Relaxed structures: HfAl

The amount of Nb in HfAl was varied, by putting it in place of one Hf atom in cells of 32, 16 and 8 atoms. In each cell the atoms and the lattice relaxed.

Nb substituting for Hf in HfAl (P4/mmm), 6.25% Nb, relaxed in r2SCAN (VASP):
{"group": "I4/mmm", "cell": {"a": 8.417, "c": 16.64}, "sites": [["Al", "16n", 0, 0.2464, 0.1248], ["Al", "16n", 0, 0.2499, 0.3756], ["Hf", "2b", 0, 0, 0.5], ["Hf", "4c", 0, 0.5, 0], ["Hf", "4d", 0, 0.5, 0.25], ["Hf", "4e", 0, 0, 0.2509], ["Hf", "8f", 0.25, 0.25, 0.25], ["Hf", "8h", 0.2464, 0.2464, 0], ["Nb", "2a", 0, 0, 0]]}

Nb substituting for Hf in HfAl (P4/mmm), 6.25% Nb, relaxed in PBE (VASP):
{"group": "I4/mmm", "cell": {"a": 8.467, "c": 16.698}, "sites": [["Al", "16n", 0, 0.246, 0.1247], ["Al", "16n", 0, 0.2501, 0.3756], ["Hf", "2b", 0, 0, 0.5], ["Hf", "4c", 0, 0.5, 0], ["Hf", "4d", 0, 0.5, 0.25], ["Hf", "4e", 0, 0, 0.2511], ["Hf", "8f", 0.25, 0.25, 0.25], ["Hf", "8h", 0.2463, 0.2463, 0], ["Nb", "2a", 0, 0, 0]]}

Nb substituting for Hf in HfAl (P4/mmm), 12.5% Nb, relaxed in r2SCAN (VASP):
{"group": "I4/mmm", "cell": {"a": 8.39, "c": 8.311}, "sites": [["Al", "16n", 0, 0.2466, 0.2504], ["Hf", "2b", 0, 0, 0.5], ["Hf", "4c", 0, 0.5, 0], ["Hf", "8h", 0.2468, 0.2468, 0], ["Nb", "2a", 0, 0, 0]]}

Nb substituting for Hf in HfAl (P4/mmm), 12.5% Nb, relaxed in PBE (VASP):
{"group": "I4/mmm", "cell": {"a": 8.445, "c": 8.33}, "sites": [["Al", "16n", 0, 0.2463, 0.2502], ["Hf", "2b", 0, 0, 0.5], ["Hf", "4c", 0, 0.5, 0], ["Hf", "8h", 0.2468, 0.2468, 0], ["Nb", "2a", 0, 0, 0]]}

Nb substituting for Hf in HfAl (P4/mmm), 25% Nb, relaxed in r2SCAN (VASP):
{"group": "I4/mmm", "cell": {"a": 5.889, "c": 8.311}, "sites": [["Al", "8f", 0.25, 0.25, 0.25], ["Hf", "2b", 0, 0, 0.5], ["Hf", "4c", 0, 0.5, 0], ["Nb", "2a", 0, 0, 0]]}

Nb substituting for Hf in HfAl (P4/mmm), 25% Nb, relaxed in PBE (VASP):
{"group": "I4/mmm", "cell": {"a": 5.923, "c": 8.336}, "sites": [["Al", "8f", 0.25, 0.25, 0.25], ["Hf", "2b", 0, 0, 0.5], ["Hf", "4c", 0, 0.5, 0], ["Nb", "2a", 0, 0, 0]]}

Nb substituting for Hf in HfAl (P4/mmm), 25% Nb, relaxed in PBEsol (GPAW):
{"group": "I4/mmm", "cell": {"a": 5.877, "c": 8.264}, "sites": [["Al", "8f", 0.25, 0.25, 0.25], ["Hf", "2b", 0, 0, 0.5], ["Hf", "4c", 0, 0.5, 0], ["Nb", "2a", 0, 0, 0]]}
